SrMgCuO3 (Amm2)

The starting structure is that of SrCu2O3 (Cmmm), with 1/2 of the Cu replaced by Mg in one ordered arrangement.

GPAW relaxed the cell in PBEsol, with GPAW's PBE PAW data sets, plane waves to 800 eV, Gaussian smearing of 0.1 eV. A copy was also relaxed with the machine-learned potential MACE-MPA-0.

Computing times, on virtual CPUs of a shared server
Method | k-points | One run
PBEsol (GPAW) | 11×10×10 | 5.5 min on 8 CPUs
r2SCAN (VASP) | 11×10×10 | not given
MACE-MPA-0 | n/a | under 1 s on 1 CPU
One run is the wall time to compute the 6-atom cell from scratch, at fixed geometry with those k-points, plus any analysis of its bands, orbitals and charges, which differs between methods.

A machine-learned potential finds that this structure, once disturbed, distorts and gains at least 75 meV per atom. The density of states is a broadened average over interpolated bands, and can be 20% or more from the value at the Fermi level itself. The k-mesh alone can make changes of about 3% in the density of states, so its trend here is hardly resolved.

Method | Formation energy (eV/atom) | Volume per atom (Å³) | Density of states at E_F (states/eV per atom)
PBEsol | −1.912 | 13.52 | 0.11
MACE-MPA-0 | −2.006 | 14.08 | n/a

It has no band gap in PBEsol, and the states at the Fermi level are mainly Cu d and O p.

At 0 K, MACE-MPA-0 finds it unstable, with imaginary vibration at the zone centre (down to 66i cm⁻¹).

The crystal is orthorhombic (Amm2). Its primitive cell in JSON:
{"lattice_angstrom": [[3.4852, 0.0, 0.0], [0.0, 1.9951, 5.8351], [0.0, -1.9951, 5.8351]], "species": ["O", "O", "O", "Mg", "Cu", "Sr"], "fractional": [[0.0, 0.835, 0.835], [0.0, 0.172, 0.172], [0.0, 0.4994, 0.4994], [0.0, 0.6686, 0.6686], [0.0, 0.3356, 0.3356], [0.5, 0.9895, 0.9895]]}